Relaxed structures: Co3Au

One point defect at a time was put into Co3Au: Au-on-Co antisite; Au vacancy. The perfect cell has 32 atoms. Its lattice was held, and the atoms relaxed.

A neutral Au-on-Co antisite in Co3Au (Pm-3m), 32-atom cell, spin-polarized, relaxed in PBEsol (Quantum ESPRESSO):
{"group": "P4/mmm", "cell": {"a": 7.294, "c": 7.294}, "sites": [["Au", "1a", 0, 0, 0], ["Au", "4j", 0.257, 0.257, 0], ["Au", "4k", 0.2494, 0.2494, 0.5], ["Co", "1b", 0, 0, 0.5], ["Co", "1c", 0.5, 0.5, 0], ["Co", "1d", 0.5, 0.5, 0.5], ["Co", "2e", 0, 0.5, 0.5], ["Co", "2f", 0, 0.5, 0], ["Co", "8s", 0, 0.2641, 0.2535], ["Co", "8t", 0.2494, 0.5, 0.2526]]}

A neutral Au vacancy in Co3Au (Pm-3m), 32-atom cell, spin-polarized, relaxed in PBEsol (Quantum ESPRESSO):
{"group": "Pm-3m", "cell": {"a": 7.294}, "sites": [["Au", "1b", 0.5, 0.5, 0.5], ["Au", "3c", 0, 0.5, 0.5], ["Au", "3d", 0, 0, 0.5], ["Co", "12i", 0, 0.2404, 0.2404], ["Co", "12j", 0.2506, 0.2506, 0.5]]}
